Relaxed structures: WMoS4

One point defect at a time was put into strained WMoS4: Mo vacancy; W vacancy; Cu interstitial. The perfect cell has 24 atoms. Its lattice was held, and the atoms relaxed.

WMoS4 (P-6m2), under +3% of biaxial strain in the (0001) plane, relaxed in PBE+D3(BJ) (GPAW):
{"group": "P-6m2", "cell": {"a": 3.245, "c": 11.986}, "sites": [["Mo", "1e", "2/3", "1/3", 0], ["S", "2g", 0, 0, 0.128], ["S", "2i", "2/3", "1/3", 0.3712], ["W", "1b", 0, 0, 0.5]]}

A neutral Mo vacancy in WMoS4 (P-6m2), under +3% of biaxial strain in the (0001) plane, 24-atom cell, spin-polarized, relaxed in PBE+D3(BJ) (GPAW):
{"group": "P-6m2", "cell": {"a": 6.491, "c": 11.986}, "sites": [["Mo", "3j", 0.5047, 0.0094, 0], ["S", "2g", 0, 0, 0.3712], ["S", "2h", "1/3", "2/3", 0.126], ["S", "6n", 0.0001, 0.5, 0.3712], ["S", "6n", 0.3422, 0.1711, 0.1271], ["W", "1d", "1/3", "2/3", 0.5], ["W", "3k", 0.3334, 0.1667, 0.5]]}

A neutral W vacancy in WMoS4 (P-6m2), under +3% of biaxial strain in the (0001) plane, 24-atom cell, spin-polarized, relaxed in PBE+D3(BJ) (GPAW):
{"group": "P-6m2", "cell": {"a": 6.491, "c": 11.986}, "sites": [["Mo", "1e", "2/3", "1/3", 0], ["Mo", "3j", 0.1667, 0.3335, 0], ["S", "2g", 0, 0, 0.1281], ["S", "2i", "2/3", "1/3", 0.3751], ["S", "6n", 0.1711, 0.3421, 0.3712], ["S", "6n", 0.5, 0.0001, 0.1281], ["W", "3k", 0.0151, 0.5076, 0.5]]}

A neutral Cu interstitial in WMoS4 (P-6m2), under +3% of biaxial strain in the (0001) plane, 24-atom cell, relaxed in PBE+D3(BJ) (GPAW):
{"group": "P3m1", "cell": {"a": 6.491, "c": 11.986}, "sites": [["Cu", "1a", 0, 0, 0.2029], ["Mo", "1a", 0, 0, 0.9825], ["Mo", "3d", 0.0105, 0.5053, 0.9822], ["S", "1a", 0, 0, 0.3795], ["S", "1a", 0, 0, 0.6275], ["S", "1b", "1/3", "2/3", 0.1131], ["S", "1b", "1/3", "2/3", 0.8525], ["S", "3d", 0.0019, 0.5009, 0.6288], ["S", "3d", 0.333, 0.1665, 0.8564], ["S", "3d", 0.3478, 0.1739, 0.11], ["S", "3d", 0.5003, 0.0006, 0.3698], ["W", "1b", "1/3", "2/3", 0.4985], ["W", "3d", 0.3399, 0.17, 0.5006]]}
